Relaxed structures: Rb2PtCl6

The amount of Se in Rb2PtCl6 was varied, by putting it in place of one Cl atom in cells of 36 and 9 atoms. In each cell the atoms and the lattice relaxed.

Se substituting for Cl in Rb2PtCl6 (Fm-3m), 4.17% Se, spin-polarized, relaxed in PBEsol (VASP):
{"group": "P4mm", "cell": {"a": 9.952, "c": 9.765}, "sites": [["Cl", "1a", 0, 0, 0.2337], ["Cl", "1a", 0, 0, 0.7587], ["Cl", "1b", 0.5, 0.5, 0.7649], ["Cl", "2c", 0, 0.5, 0.2597], ["Cl", "2c", 0, 0.5, 0.7347], ["Cl", "4e", 0, 0.2331, 0.9956], ["Cl", "4e", 0, 0.2668, 0.4984], ["Cl", "4f", 0.2335, 0.5, 0.4948], ["Cl", "4f", 0.2666, 0.5, 0.0104], ["Pt", "1a", 0, 0, 0.9956], ["Pt", "1b", 0.5, 0.5, 0.0122], ["Pt", "2c", 0, 0.5, 0.497], ["Rb", "4d", 0.2435, 0.2435, 0.2488], ["Rb", "4d", 0.2541, 0.2541, 0.7501], ["Se", "1b", 0.5, 0.5, 0.2595]]}

Se substituting for Cl in Rb2PtCl6 (Fm-3m), 16.7% Se, spin-polarized, relaxed in PBEsol (VASP):
9
Lattice="0 4.7514 5.0483 5.0483 0 5.0483 5.0483 4.7514 0" pbc="T T T"
Pt 0 0 0
Cl 5.048 4.751 2.327
Rb 2.524 2.387 2.524
Cl 5.048 2.395 5.048
Cl 2.327 4.751 5.048
Cl 7.77 4.751 5.048
Se 5.048 7.088 5.048
Rb 7.572 7.138 7.572
Cl 5.048 4.751 7.77
